Relaxed structures: VPd

A uniaxial stress strained VPd along [100]. Positive strain is tensile. The atoms and the rest of the lattice relaxed, so that the only stress is the imposed one.

VPd (Pmma), relaxed in AM05 (VASP):
{"group": "Pmma", "cell": {"a": 4.318, "b": 2.648, "c": 4.753}, "sites": [["Pd", "2f", 0.25, 0.5, 0.3258], ["V", "2e", 0.25, 0, 0.8315]]}

VPd (Pmma), relaxed in optPBE-vdW (VASP):
{"group": "Pmma", "cell": {"a": 4.376, "b": 2.699, "c": 4.847}, "sites": [["Pd", "2f", 0.25, 0.5, 0.3246], ["V", "2e", 0.25, 0, 0.8331]]}

VPd (Pmma), relaxed in HSE12 (our DFT code):
{"group": "Pmma", "cell": {"a": 4.266, "b": 2.648, "c": 4.866}, "sites": [["Pd", "2f", 0.25, 0.5, 0.3273], ["V", "2e", 0.25, 0, 0.8388]]}

VPd (Pmma), relaxed in rev-vdW-DF2 (CP2K):
{"group": "Pmma", "cell": {"a": 4.357, "b": 2.679, "c": 4.802}, "sites": [["Pd", "2f", 0.25, 0.5, 0.3249], ["V", "2e", 0.25, 0, 0.8319]]}

VPd (Pmma), -0.75% uniaxial strain along [100], relaxed in PBEsol (our DFT code):
{"group": "Pmma", "cell": {"a": 4.29, "b": 2.657, "c": 4.774}, "sites": [["Pd", "2f", 0.25, 0.5, 0.3254], ["V", "2e", 0.25, 0, 0.8325]]}

VPd (Pmma), -0.75% uniaxial strain along [100], relaxed in AM05 (VASP):
{"group": "Pmma", "cell": {"a": 4.285, "b": 2.652, "c": 4.766}, "sites": [["Pd", "2f", 0.25, 0.5, 0.3257], ["V", "2e", 0.25, 0, 0.8323]]}

VPd (Pmma), -0.75% uniaxial strain along [100], relaxed in optPBE-vdW (VASP):
{"group": "Pmma", "cell": {"a": 4.343, "b": 2.703, "c": 4.862}, "sites": [["Pd", "2f", 0.25, 0.5, 0.3245], ["V", "2e", 0.25, 0, 0.8341]]}

VPd (Pmma), -0.75% uniaxial strain along [100], relaxed in r2SCAN (our DFT code):
{"group": "Pmma", "cell": {"a": 4.305, "b": 2.672, "c": 4.824}, "sites": [["Pd", "2f", 0.25, 0.5, 0.3255], ["V", "2e", 0.25, 0, 0.834]]}

VPd (Pmma), -0.75% uniaxial strain along [100], relaxed in HSE06 (our DFT code):
{"group": "Pmma", "cell": {"a": 4.243, "b": 2.666, "c": 4.865}, "sites": [["Pd", "2f", 0.25, 0.5, 0.3261], ["V", "2e", 0.25, 0, 0.8406]]}

VPd (Pmma), -0.75% uniaxial strain along [100], relaxed in HSE12 (our DFT code):
{"group": "Pmma", "cell": {"a": 4.233, "b": 2.657, "c": 4.884}, "sites": [["Pd", "2f", 0.25, 0.5, 0.3266], ["V", "2e", 0.25, 0, 0.8409]]}

VPd (Pmma), +0.75% uniaxial strain along [100], relaxed in PBEsol (our DFT code):
{"group": "Pmma", "cell": {"a": 4.355, "b": 2.648, "c": 4.747}, "sites": [["Pd", "2f", 0.25, 0.5, 0.3255], ["V", "2e", 0.25, 0, 0.8308]]}

VPd (Pmma), +0.75% uniaxial strain along [100], relaxed in AM05 (VASP):
{"group": "Pmma", "cell": {"a": 4.35, "b": 2.644, "c": 4.74}, "sites": [["Pd", "2f", 0.25, 0.5, 0.3259], ["V", "2e", 0.25, 0, 0.8307]]}

VPd (Pmma), +0.75% uniaxial strain along [100], relaxed in optPBE-vdW (VASP):
{"group": "Pmma", "cell": {"a": 4.408, "b": 2.694, "c": 4.833}, "sites": [["Pd", "2f", 0.25, 0.5, 0.3247], ["V", "2e", 0.25, 0, 0.8322]]}

VPd (Pmma), +0.75% uniaxial strain along [100], relaxed in r2SCAN (our DFT code):
{"group": "Pmma", "cell": {"a": 4.37, "b": 2.663, "c": 4.794}, "sites": [["Pd", "2f", 0.25, 0.5, 0.3258], ["V", "2e", 0.25, 0, 0.8321]]}

VPd (Pmma), +0.75% uniaxial strain along [100], relaxed in HSE06 (our DFT code):
{"group": "Pmma", "cell": {"a": 4.307, "b": 2.654, "c": 4.83}, "sites": [["Pd", "2f", 0.25, 0.5, 0.3269], ["V", "2e", 0.25, 0, 0.8379]]}

VPd (Pmma), +0.75% uniaxial strain along [100], relaxed in HSE12 (our DFT code):
{"group": "Pmma", "cell": {"a": 4.296, "b": 2.643, "c": 4.847}, "sites": [["Pd", "2f", 0.25, 0.5, 0.3276], ["V", "2e", 0.25, 0, 0.8376]]}

VPd (Pmma), +1.5% uniaxial strain along [100], relaxed in PBEsol (our DFT code):
{"group": "Pmma", "cell": {"a": 4.387, "b": 2.644, "c": 4.734}, "sites": [["Pd", "2f", 0.25, 0.5, 0.3256], ["V", "2e", 0.25, 0, 0.83]]}

VPd (Pmma), +1.5% uniaxial strain along [100], relaxed in AM05 (VASP):
{"group": "Pmma", "cell": {"a": 4.382, "b": 2.64, "c": 4.728}, "sites": [["Pd", "2f", 0.25, 0.5, 0.3259], ["V", "2e", 0.25, 0, 0.83]]}

VPd (Pmma), +1.5% uniaxial strain along [100], relaxed in optPBE-vdW (VASP):
{"group": "Pmma", "cell": {"a": 4.441, "b": 2.69, "c": 4.819}, "sites": [["Pd", "2f", 0.25, 0.5, 0.3248], ["V", "2e", 0.25, 0, 0.8313]]}

VPd (Pmma), +1.5% uniaxial strain along [100], relaxed in r2SCAN (our DFT code):
{"group": "Pmma", "cell": {"a": 4.403, "b": 2.659, "c": 4.779}, "sites": [["Pd", "2f", 0.25, 0.5, 0.3259], ["V", "2e", 0.25, 0, 0.8313]]}

VPd (Pmma), +1.5% uniaxial strain along [100], relaxed in HSE06 (our DFT code):
{"group": "Pmma", "cell": {"a": 4.339, "b": 2.648, "c": 4.813}, "sites": [["Pd", "2f", 0.25, 0.5, 0.3272], ["V", "2e", 0.25, 0, 0.8366]]}

VPd (Pmma), +1.5% uniaxial strain along [100], relaxed in HSE12 (our DFT code):
{"group": "Pmma", "cell": {"a": 4.328, "b": 2.639, "c": 4.828}, "sites": [["Pd", "2f", 0.25, 0.5, 0.328], ["V", "2e", 0.25, 0, 0.8365]]}

VPd (Pmma), +1.5% uniaxial strain along [100], relaxed in rev-vdW-DF2 (CP2K):
{"group": "Pmma", "cell": {"a": 4.422, "b": 2.671, "c": 4.774}, "sites": [["Pd", "2f", 0.25, 0.5, 0.3249], ["V", "2e", 0.25, 0, 0.83]]}

VPd (Pmma), +1.5% uniaxial strain along [100], other dimensions held, relaxed in PBEsol (our DFT code):
{"group": "Pmma", "cell": {"a": 4.387, "b": 2.652, "c": 4.76}, "sites": [["Pd", "2f", 0.25, 0.5, 0.3255], ["V", "2e", 0.25, 0, 0.8303]]}

VPd (Pmma), +1.5% uniaxial strain along [100], other dimensions held, relaxed in AM05 (VASP):
{"group": "Pmma", "cell": {"a": 4.382, "b": 2.648, "c": 4.753}, "sites": [["Pd", "2f", 0.25, 0.5, 0.3259], ["V", "2e", 0.25, 0, 0.8303]]}

VPd (Pmma), +1.5% uniaxial strain along [100], other dimensions held, relaxed in optPBE-vdW (VASP):
{"group": "Pmma", "cell": {"a": 4.441, "b": 2.699, "c": 4.847}, "sites": [["Pd", "2f", 0.25, 0.5, 0.3247], ["V", "2e", 0.25, 0, 0.8318]]}

VPd (Pmma), +1.5% uniaxial strain along [100], other dimensions held, relaxed in r2SCAN (our DFT code):
{"group": "Pmma", "cell": {"a": 4.403, "b": 2.667, "c": 4.808}, "sites": [["Pd", "2f", 0.25, 0.5, 0.3258], ["V", "2e", 0.25, 0, 0.8317]]}

VPd (Pmma), +1.5% uniaxial strain along [100], other dimensions held, relaxed in HSE06 (our DFT code):
{"group": "Pmma", "cell": {"a": 4.339, "b": 2.661, "c": 4.846}, "sites": [["Pd", "2f", 0.25, 0.5, 0.3269], ["V", "2e", 0.25, 0, 0.8376]]}

VPd (Pmma), +1.5% uniaxial strain along [100], other dimensions held, relaxed in HSE12 (our DFT code):
{"group": "Pmma", "cell": {"a": 4.328, "b": 2.649, "c": 4.866}, "sites": [["Pd", "2f", 0.25, 0.5, 0.3278], ["V", "2e", 0.25, 0, 0.8371]]}
